Relaxed structures: LaAlO3

In LaAlO3, one La atom in 8 was replaced by Ca or Ti. All runs used one cell of 40 atoms, in which the atoms and the lattice relaxed.

Ca substituting for La in LaAlO3 (R-3c), 1 in 8, relaxed in r2SCAN:
{"group": "R32", "cell": {"a": 10.708, "c": 13.09}, "sites": [["Al", "6c", 0, 0, 0.2519], ["Al", "18f", 0.0027, 0.5013, 0.2493], ["Ca", "3b", 0, 0, 0.5], ["La", "3a", 0, 0, 0], ["La", "9d", 0, 0.5001, 0], ["La", "9e", 0, 0.5, 0.5], ["O", "9d", 0, 0.2382, 0], ["O", "9d", 0, 0.7385, 0], ["O", "9e", 0, 0.2638, 0.5], ["O", "9e", 0, 0.7619, 0.5], ["O", "18f", 0.0717, 0.9051, 0.1665], ["O", "18f", 0.0717, 0.1675, 0.6676]]}

Ca substituting for La in LaAlO3 (R-3c), 1 in 8, relaxed in PBEsol:
{"group": "R32", "cell": {"a": 10.692, "c": 13.008}, "sites": [["Al", "6c", 0, 0, 0.2517], ["Al", "18f", 0.0027, 0.5013, 0.2494], ["Ca", "3b", 0, 0, 0.5], ["La", "3a", 0, 0, 0], ["La", "9d", 0, 0.4999, 0], ["La", "9e", 0, 0.5004, 0.5], ["O", "9d", 0, 0.2324, 0], ["O", "9d", 0, 0.7325, 0], ["O", "9e", 0, 0.2699, 0.5], ["O", "9e", 0, 0.7686, 0.5], ["O", "18f", 0.0658, 0.1678, 0.6681], ["O", "18f", 0.066, 0.8994, 0.1663]]}

Ca substituting for La in LaAlO3 (R-3c), 1 in 8, relaxed in r2SCAN+D3(BJ):
{"group": "R32", "cell": {"a": 10.671, "c": 13.047}, "sites": [["Al", "6c", 0, 0, 0.2519], ["Al", "18f", 0.0027, 0.5013, 0.2493], ["Ca", "3b", 0, 0, 0.5], ["La", "3a", 0, 0, 0], ["La", "9d", 0, 0.5001, 0], ["La", "9e", 0, 0.5, 0.5], ["O", "9d", 0, 0.2392, 0], ["O", "9d", 0, 0.7395, 0], ["O", "9e", 0, 0.2628, 0.5], ["O", "9e", 0, 0.761, 0.5], ["O", "18f", 0.0726, 0.906, 0.1665], ["O", "18f", 0.0726, 0.1675, 0.6676]]}

Ti substituting for La in LaAlO3 (R-3c), 1 in 8, spin-polarized, relaxed in r2SCAN:
{"group": "R3", "cell": {"a": 10.699, "c": 13.117}, "sites": [["Al", "3a", 0, 0, 0.0045], ["Al", "3a", 0, 0, 0.5004], ["Al", "9b", 0.0045, 0.5015, 0.4976], ["Al", "9b", 0.1689, 0.3404, 0.3328], ["La", "3a", 0, 0, 0.2508], ["La", "9b", 0.0096, 0.5042, 0.2502], ["La", "9b", 0.1664, 0.3375, 0.0823], ["O", "9b", 0.0035, 0.2765, 0.7454], ["O", "9b", 0.0521, 0.1568, 0.9101], ["O", "9b", 0.0622, 0.6708, 0.9183], ["O", "9b", 0.0672, 0.8984, 0.4132], ["O", "9b", 0.1014, 0.4338, 0.9139], ["O", "9b", 0.1268, 0.6701, 0.4192], ["O", "9b", 0.1685, 0.109, 0.0818], ["O", "9b", 0.1714, 0.0704, 0.5746], ["Ti", "3a", 0, 0, 0.7955]]}

Ti substituting for La in LaAlO3 (R-3c), 1 in 8, spin-polarized, relaxed in PBEsol:
{"group": "R3", "cell": {"a": 10.667, "c": 13.064}, "sites": [["Al", "3a", 0, 0, 0.006], ["Al", "3a", 0, 0, 0.5008], ["Al", "9b", 0.0046, 0.5017, 0.4987], ["Al", "9b", 0.169, 0.3404, 0.3336], ["La", "3a", 0, 0, 0.2517], ["La", "9b", 0.0096, 0.5039, 0.251], ["La", "9b", 0.1665, 0.3377, 0.0831], ["O", "9b", 0.0038, 0.2782, 0.7461], ["O", "9b", 0.0504, 0.1567, 0.9116], ["O", "9b", 0.0604, 0.6709, 0.9197], ["O", "9b", 0.066, 0.897, 0.414], ["O", "9b", 0.103, 0.4355, 0.915], ["O", "9b", 0.1301, 0.6704, 0.4205], ["O", "9b", 0.1688, 0.1111, 0.0832], ["O", "9b", 0.172, 0.0694, 0.5747], ["Ti", "3a", 0, 0, 0.797]]}

Ti substituting for La in LaAlO3 (R-3c), 1 in 8, spin-polarized, relaxed in r2SCAN+D3(BJ):
{"group": "R3", "cell": {"a": 10.663, "c": 13.07}, "sites": [["Al", "3a", 0, 0, 0.0042], ["Al", "3a", 0, 0, 0.5004], ["Al", "9b", 0.0044, 0.5015, 0.4976], ["Al", "9b", 0.1689, 0.3403, 0.3328], ["La", "3a", 0, 0, 0.2508], ["La", "9b", 0.0094, 0.504, 0.2502], ["La", "9b", 0.1664, 0.3373, 0.0823], ["O", "9b", 0.0033, 0.276, 0.7456], ["O", "9b", 0.0528, 0.157, 0.9102], ["O", "9b", 0.0626, 0.6706, 0.9182], ["O", "9b", 0.0674, 0.8986, 0.4133], ["O", "9b", 0.101, 0.4335, 0.9141], ["O", "9b", 0.1264, 0.67, 0.4191], ["O", "9b", 0.1686, 0.1085, 0.0818], ["O", "9b", 0.1712, 0.0705, 0.5748], ["Ti", "3a", 0, 0, 0.7945]]}
